Relaxed structures: CsI4

Films of CsI4 with (001) faces were cut to different thicknesses. Each has the bulk's composition, and bare surfaces. The in-plane lattice was held at the bulk's, and all atoms relaxed.

CsI4 (P21/c), relaxed in r2SCAN (VASP):
{"group": "P2_1/c", "cell": {"a": 10.396, "b": 9.044, "c": 11.428, "beta": 114.06}, "sites": [["Cs", "4e", 0.2267, 0.626, 0.8081], ["I", "4e", 0.0474, 0.1432, 0.4912], ["I", "4e", 0.1696, 0.0239, 0.9524], ["I", "4e", 0.3772, 0.2077, 0.8918], ["I", "4e", 0.4421, 0.6031, 0.1766]]}

CsI4 (P21/c), relaxed in PBEsol (GPAW):
{"group": "P2_1/c", "cell": {"a": 10.088, "b": 8.831, "c": 11.152, "beta": 114.07}, "sites": [["Cs", "4e", 0.2265, 0.6247, 0.8137], ["I", "4e", 0.0478, 0.1483, 0.4911], ["I", "4e", 0.1687, 0.0195, 0.9562], ["I", "4e", 0.3791, 0.206, 0.8905], ["I", "4e", 0.4421, 0.5962, 0.1848]]}

The (001) surface of CsI4 (P21/c), 5.1 Å film, relaxed in r2SCAN (VASP):
10
Lattice="10.3973 0 0 0 9.041 0 0 0 16.794" pbc="T T F"
I 1.675 3.731 5.998
I 10.046 1.938 7.126
Cs 8.945 5.805 7.096
I 7.886 0.308 8.327
I 6.255 3.222 8.398
I 5.156 5.819 8.396
I 3.525 8.733 8.467
Cs 2.465 3.236 9.698
I 1.364 7.103 9.668
I 9.736 5.31 10.796

The (001) surface of CsI4 (P21/c), 5.1 Å film, relaxed in PBEsol (GPAW):
10
Lattice="10.0898 0 0 0 8.8295 0 0 0 16.794" pbc="T T F"
I 1.686 3.65 6.049
Cs 8.675 5.614 7.111
I 9.768 1.856 7.158
I 7.605 0.242 8.332
I 6.071 3.1 8.398
I 5.002 5.729 8.396
I 3.468 8.587 8.461
I 1.306 6.974 9.636
Cs 2.399 3.216 9.683
I 9.387 5.179 10.745

The (001) surface of CsI4 (P21/c), 10.2 Å film, relaxed in r2SCAN (VASP):
20
Lattice="10.3973 0 0 0 9.041 0 0 0 21.887" pbc="T T F"
I 1.925 3.637 6.418
Cs 9.02 5.686 6.728
I 10.121 1.865 7.055
I 7.699 0.223 7.715
I 6.231 3.186 8.068
I 5.205 5.792 8.322
I 3.736 8.821 8.783
I 1.377 7.176 9.565
Cs 2.518 3.344 10.3
I 9.565 5.476 10.414
I 9.897 0.955 11.473
Cs 6.547 7.865 11.587
I 7.688 2.655 12.322
I 5.329 4.3 13.104
I 3.86 1.271 13.565
I 2.834 7.706 13.819
I 1.366 4.744 14.172
I 9.342 6.386 14.832
Cs 0.045 1.166 15.159
I 7.14 8.157 15.468

The (001) surface of CsI4 (P21/c), 10.2 Å film, relaxed in PBEsol (GPAW):
20
Lattice="10.0898 0 0 0 8.8295 0 0 0 21.887" pbc="T T F"
I 1.944 3.58 6.579
Cs 8.766 5.5 6.885
I 9.837 1.794 7.14
I 7.419 0.175 7.75
I 6.031 3.082 8.108
I 5.016 5.716 8.339
I 3.639 8.663 8.707
I 1.306 7.035 9.596
Cs 2.502 3.3 10.352
I 9.266 5.302 10.526
I 9.621 0.887 11.361
Cs 6.295 7.715 11.534
I 7.49 2.62 12.291
I 5.158 4.249 13.18
I 3.781 1.301 13.548
I 2.766 7.497 13.779
I 1.378 4.59 14.137
I 9.05 6.209 14.747
Cs 0.031 1.086 15.002
I 6.853 7.995 15.308

The (001) surface of CsI4 (P21/c), 15.3 Å film, relaxed in r2SCAN (VASP):
30
Lattice="10.3973 0 0 0 9.041 0 0 0 26.98" pbc="T T F"
I 1.904 3.647 6.307
Cs 8.989 5.679 6.656
I 10.132 1.869 7.04
I 7.746 0.208 7.754
I 6.217 3.198 8.048
I 5.175 5.801 8.254
I 3.71 8.793 8.65
I 1.336 7.167 9.464
Cs 2.461 3.314 10.173
I 9.546 5.462 10.343
Cs 6.58 7.917 11.45
I 9.972 0.947 11.671
I 7.741 2.651 12.312
I 5.3 4.313 12.912
I 3.88 1.299 13.368
I 2.839 7.742 13.612
I 1.419 4.728 14.068
I 9.375 6.39 14.668
I 7.144 8.094 15.309
Cs 0.139 1.124 15.53
I 7.57 3.579 16.637
Cs 4.258 5.727 16.807
I 5.383 1.874 17.515
I 3.009 0.248 18.33
I 1.544 3.24 18.726
I 0.502 5.843 18.932
I 9.37 8.833 19.226
I 6.984 7.172 19.94
Cs 8.127 3.362 20.324
I 4.815 5.394 20.673

The (001) surface of CsI4 (P21/c), 15.3 Å film, relaxed in PBEsol (GPAW):
30
Lattice="10.0898 0 0 0 8.8295 0 0 0 26.98" pbc="T T F"
I 1.918 3.594 6.467
Cs 8.727 5.491 6.845
I 9.861 1.798 7.185
I 7.492 0.155 7.892
I 6.042 3.072 8.167
I 5.019 5.705 8.358
I 3.641 8.625 8.691
I 1.279 7.013 9.556
Cs 2.426 3.251 10.222
I 9.237 5.279 10.476
Cs 6.362 7.748 11.526
I 9.72 0.864 11.644
I 7.543 2.608 12.331
I 5.121 4.254 12.969
I 3.775 1.311 13.374
I 2.746 7.518 13.606
I 1.4 4.575 14.011
I 9.067 6.221 14.649
I 6.89 7.965 15.336
Cs 0.158 1.081 15.454
I 7.373 3.551 16.503
Cs 4.094 5.579 16.758
I 5.242 1.816 17.424
I 2.88 0.204 18.289
I 1.501 3.125 18.622
I 0.479 5.758 18.813
I 9.119 8.674 19.088
I 6.749 7.031 19.795
Cs 7.883 3.338 20.135
I 4.603 5.236 20.513

The (001) surface of CsI4 (P21/c), 20.4 Å film, relaxed in r2SCAN (VASP):
40
Lattice="10.3973 0 0 0 9.041 0 0 0 32.073" pbc="T T F"
I 2.04 3.66 6.21
Cs 9.123 5.696 6.54
I 10.264 1.886 6.928
I 7.869 0.23 7.639
I 6.354 3.2 7.935
I 5.305 5.799 8.145
I 3.826 8.811 8.55
I 1.455 7.19 9.355
Cs 2.568 3.33 10.087
I 9.649 5.49 10.221
Cs 6.671 7.912 11.366
I 10.047 0.964 11.544
I 7.822 2.655 12.246
I 5.383 4.307 12.875
I 3.925 1.272 13.296
I 2.858 7.727 13.519
I 1.433 4.727 13.946
I 9.374 6.364 14.572
I 7.149 8.064 15.242
Cs 0.085 1.13 15.414
Cs 4.288 5.651 16.659
I 7.621 3.543 16.831
I 5.396 1.843 17.501
I 2.94 0.206 18.127
I 1.515 3.206 18.554
I 0.448 5.792 18.777
I 9.388 8.827 19.198
I 6.948 7.176 19.827
I 4.723 5.485 20.529
Cs 8.1 3.391 20.707
I 5.122 0.97 21.852
Cs 1.805 7.851 21.986
I 2.918 2.669 22.718
I 0.547 4.29 23.523
I 9.466 1.278 23.928
I 8.416 7.72 24.138
I 6.901 4.751 24.434
I 4.506 6.406 25.145
Cs 5.648 1.176 25.533
I 2.333 8.18 25.863

The (001) surface of CsI4 (P21/c), 20.4 Å film, relaxed in PBEsol (GPAW):
40
Lattice="10.0898 0 0 0 8.8295 0 0 0 32.073" pbc="T T F"
I 2.184 3.575 6.447
Cs 8.992 5.491 6.787
I 0.018 1.791 7.139
I 7.723 0.161 7.829
I 6.299 3.078 8.125
I 5.271 5.708 8.33
I 3.874 8.638 8.668
I 1.504 7.044 9.519
Cs 2.638 3.281 10.213
I 9.437 5.324 10.422
Cs 6.544 7.75 11.511
I 9.874 0.907 11.552
I 7.705 2.629 12.325
I 5.284 4.256 13.019
I 3.897 1.311 13.371
I 2.836 7.529 13.583
I 1.468 4.594 13.96
I 9.11 6.2 14.619
I 6.918 7.919 15.328
Cs 0.122 1.109 15.352
I 7.416 3.505 16.745
Cs 4.122 5.524 16.721
I 5.224 1.785 17.454
I 2.775 0.18 18.112
I 1.408 3.115 18.49
I 0.347 5.725 18.702
I 9.049 8.671 19.054
I 6.629 7.043 19.748
I 4.459 5.322 20.521
Cs 7.79 3.335 20.562
I 4.896 0.909 21.651
Cs 1.605 7.696 21.86
I 2.74 2.629 22.554
I 0.37 4.223 23.405
I 9.062 1.293 23.743
I 8.035 7.493 23.948
I 6.611 4.576 24.244
I 4.226 6.205 24.934
Cs 5.341 1.076 25.286
I 2.06 7.99 25.626
